Relaxed structures: ScAu2Zn2Ga

Films of ScAu2Zn2Ga were cut with (10-10) or (11-20) faces. Each has the bulk's composition, and bare surfaces. The in-plane lattice was held at the bulk's, and all atoms relaxed.

The (10-10) surface of ScAu2Zn2Ga (P-3m1), 11.6 Å film, relaxed in r2SCAN:
18
Lattice="4.4943 0 0 0 5.8007 0 0 0 23.3342" pbc="T T F"
Au 0 0.751 6.495
Zn 0 3.793 6.648
Ga 2.247 2.494 7.31
Sc 2.247 5.387 7.737
Zn 0 1.433 8.964
Au 0 4.166 9.241
Au 2.247 1.298 10.189
Zn 2.247 4.155 10.532
Sc 0 0 11.667
Ga 0 2.9 11.667
Zn 2.247 1.646 12.802
Au 2.247 4.503 13.146
Au 0 1.635 14.093
Zn 0 4.367 14.37
Sc 2.247 0.414 15.597
Ga 2.247 3.307 16.025
Zn 0 2.008 16.686
Au 0 5.05 16.839

The (10-10) surface of ScAu2Zn2Ga (P-3m1), 11.6 Å film, relaxed in PBEsol:
18
Lattice="4.4748 0 0 0 5.7299 0 0 0 23.3342" pbc="T T F"
Au 0 0.829 6.519
Zn 0 3.769 6.63
Ga 2.237 2.526 7.494
Sc 2.237 5.372 7.75
Zn 0 1.366 9.009
Au 0 4.131 9.223
Au 2.237 1.319 10.229
Zn 2.237 4.144 10.505
Sc 0 0 11.667
Ga 0 2.865 11.667
Zn 2.237 1.586 12.829
Au 2.237 4.411 13.106
Au 0 1.599 14.111
Zn 0 4.364 14.325
Sc 2.237 0.358 15.584
Ga 2.237 3.204 15.84
Zn 0 1.961 16.705
Au 0 4.901 16.815
